Relaxed structures: BaWF6

A uniaxial stress strained BaWF6 along [001]. Positive strain is tensile. Indices refer to the conventional cell of the ordered crystal (Fm-3m). The atoms and the rest of the lattice relaxed, so that the only stress is the imposed one.

BaWF6 (Fm-3m), relaxed in vdW-DF3-opt1 (Quantum ESPRESSO):
{"group": "Fm-3m", "cell": {"a": 9.091}, "sites": [["Ba", "4a", 0, 0, 0], ["F", "24e", 0, 0, 0.2832], ["W", "4b", 0, 0, 0.5]]}

BaWF6 (Fm-3m), -2% uniaxial strain along [001], relaxed in r2SCAN (our DFT code):
{"group": "I4/mmm", "cell": {"a": 6.451, "c": 8.926}, "sites": [["Ba", "2a", 0, 0, 0], ["F", "4e", 0, 0, 0.2812], ["F", "8h", 0.2151, 0.2151, 0.5], ["W", "2b", 0, 0, 0.5]]}

BaWF6 (Fm-3m), -2% uniaxial strain along [001], relaxed in PBEsol (our DFT code):
{"group": "I4/mmm", "cell": {"a": 6.409, "c": 8.867}, "sites": [["Ba", "2a", 0, 0, 0], ["F", "4e", 0, 0, 0.2802], ["F", "8h", 0.2162, 0.2162, 0.5], ["W", "2b", 0, 0, 0.5]]}

BaWF6 (Fm-3m), -2% uniaxial strain along [001], relaxed in vdW-DF3-opt1 (Quantum ESPRESSO):
{"group": "I4/mmm", "cell": {"a": 6.438, "c": 8.909}, "sites": [["Ba", "2a", 0, 0, 0], ["F", "4e", 0, 0, 0.2803], ["F", "8h", 0.2164, 0.2164, 0.5], ["W", "2b", 0, 0, 0.5]]}

BaWF6 (Fm-3m), -1% uniaxial strain along [001], relaxed in r2SCAN (our DFT code):
{"group": "I4/mmm", "cell": {"a": 6.446, "c": 9.017}, "sites": [["Ba", "2a", 0, 0, 0], ["F", "4e", 0, 0, 0.2827], ["F", "8h", 0.2153, 0.2153, 0.5], ["W", "2b", 0, 0, 0.5]]}

BaWF6 (Fm-3m), -1% uniaxial strain along [001], relaxed in PBEsol (our DFT code):
{"group": "I4/mmm", "cell": {"a": 6.404, "c": 8.958}, "sites": [["Ba", "2a", 0, 0, 0], ["F", "4e", 0, 0, 0.2817], ["F", "8h", 0.2165, 0.2165, 0.5], ["W", "2b", 0, 0, 0.5]]}

BaWF6 (Fm-3m), -1% uniaxial strain along [001], relaxed in vdW-DF3-opt1 (Quantum ESPRESSO):
{"group": "I4/mmm", "cell": {"a": 6.433, "c": 9.0}, "sites": [["Ba", "2a", 0, 0, 0], ["F", "4e", 0, 0, 0.2817], ["F", "8h", 0.2166, 0.2166, 0.5], ["W", "2b", 0, 0, 0.5]]}

BaWF6 (Fm-3m), +1% uniaxial strain along [001], relaxed in r2SCAN (our DFT code):
{"group": "I4/mmm", "cell": {"a": 6.435, "c": 9.199}, "sites": [["Ba", "2a", 0, 0, 0], ["F", "4e", 0, 0, 0.2862], ["F", "8h", 0.2159, 0.2159, 0.5], ["W", "2b", 0, 0, 0.5]]}

BaWF6 (Fm-3m), +1% uniaxial strain along [001], relaxed in PBEsol (our DFT code):
{"group": "I4/mmm", "cell": {"a": 6.393, "c": 9.139}, "sites": [["Ba", "2a", 0, 0, 0], ["F", "4e", 0, 0, 0.285], ["F", "8h", 0.217, 0.217, 0.5], ["W", "2b", 0, 0, 0.5]]}

BaWF6 (Fm-3m), +1% uniaxial strain along [001], relaxed in vdW-DF3-opt1 (Quantum ESPRESSO):
{"group": "I4/mmm", "cell": {"a": 6.424, "c": 9.182}, "sites": [["Ba", "2a", 0, 0, 0], ["F", "4e", 0, 0, 0.2848], ["F", "8h", 0.217, 0.217, 0.5], ["W", "2b", 0, 0, 0.5]]}

BaWF6 (Fm-3m), +2% uniaxial strain along [001], relaxed in r2SCAN (our DFT code):
{"group": "I4/mmm", "cell": {"a": 6.43, "c": 9.29}, "sites": [["Ba", "2a", 0, 0, 0], ["F", "4e", 0, 0, 0.2883], ["F", "8h", 0.2163, 0.2163, 0.5], ["W", "2b", 0, 0, 0.5]]}

BaWF6 (Fm-3m), +2% uniaxial strain along [001], relaxed in PBEsol (our DFT code):
{"group": "I4/mmm", "cell": {"a": 6.388, "c": 9.229}, "sites": [["Ba", "2a", 0, 0, 0], ["F", "4e", 0, 0, 0.2869], ["F", "8h", 0.2172, 0.2172, 0.5], ["W", "2b", 0, 0, 0.5]]}

BaWF6 (Fm-3m), +2% uniaxial strain along [001], relaxed in vdW-DF3-opt1 (Quantum ESPRESSO):
{"group": "I4/mmm", "cell": {"a": 6.419, "c": 9.273}, "sites": [["Ba", "2a", 0, 0, 0], ["F", "4e", 0, 0, 0.2865], ["F", "8h", 0.2172, 0.2172, 0.5], ["W", "2b", 0, 0, 0.5]]}

BaWF6 (Fm-3m), +2% uniaxial strain along [001], other dimensions held, relaxed in r2SCAN (our DFT code):
{"group": "I4/mmm", "cell": {"a": 6.441, "c": 9.29}, "sites": [["Ba", "2a", 0, 0, 0], ["F", "4e", 0, 0, 0.2882], ["F", "8h", 0.216, 0.216, 0.5], ["W", "2b", 0, 0, 0.5]]}

BaWF6 (Fm-3m), +2% uniaxial strain along [001], other dimensions held, relaxed in PBEsol (our DFT code):
{"group": "I4/mmm", "cell": {"a": 6.398, "c": 9.229}, "sites": [["Ba", "2a", 0, 0, 0], ["F", "4e", 0, 0, 0.2868], ["F", "8h", 0.217, 0.217, 0.5], ["W", "2b", 0, 0, 0.5]]}

BaWF6 (Fm-3m), +2% uniaxial strain along [001], other dimensions held, relaxed in vdW-DF3-opt1 (Quantum ESPRESSO):
{"group": "I4/mmm", "cell": {"a": 6.428, "c": 9.273}, "sites": [["Ba", "2a", 0, 0, 0], ["F", "4e", 0, 0, 0.2865], ["F", "8h", 0.217, 0.217, 0.5], ["W", "2b", 0, 0, 0.5]]}
